HfZr2Pt3 (Immm)

HfZr2Pt3 was built from HfZr2Rh3 (Immm) by replacing Rh by Pt.

The geometry is from r2SCAN (VASP, 450 eV cutoff) under symmetry constraints. Values from PBEsol (Quantum ESPRESSO) and the machine-learned potential PET-MAD-S 1.6 follow a separate relaxation.

Computing times, on virtual CPUs of a shared AMD EPYC server
Method | k-points | One run
r2SCAN (VASP) | 11×11×11 | not given
r2SCAN (GPAW) | 11×11×11 | 36 min on 8 CPUs
PBEsol (Quantum ESPRESSO) | 11×11×11 | not given
PET-MAD-S 1.6 | n/a | under 1 s on 1 CPU
One run is the wall time to compute the 6-atom cell from scratch, at fixed geometry with those k-points, plus any analysis of its bands, orbitals and charges, which differs between methods.

A machine-learned potential finds that this structure, once disturbed, distorts and gains at least 13 meV per atom. The density of states is a broadened average over interpolated bands, and can be 20% or more from the value at the Fermi level itself.

Property | r2SCAN | PBEsol | PET-MAD-S 1.6
Formation energy (eV/atom) | −1.186 | −1.060 | −1.167
Volume per atom (Å³) | 18.93 | 18.52 | 18.98
Bulk modulus (GPa) | n/a | n/a | 167
Density of states within 0.4 eV of E_F (states/eV per atom) | 0.57 | 0.66 | n/a

It has no band gap in r2SCAN.

At 0 K, PET-MAD-S 1.6 finds it unstable, with imaginary vibration in a supercell of 24 atoms (down to 61i cm⁻¹).

{"space_group": "Immm (No. 71)", "abc_angstrom": [3.615, 4.222, 14.883], "angles": [90, 90, 90], "sites": [["Zr", "4j", 0, 0.5, 0.1767], ["Pt", "2c", 0, 0, 0.5], ["Pt", "4j", 0.5, 0, 0.14], ["Hf", "2a", 0, 0, 0]]}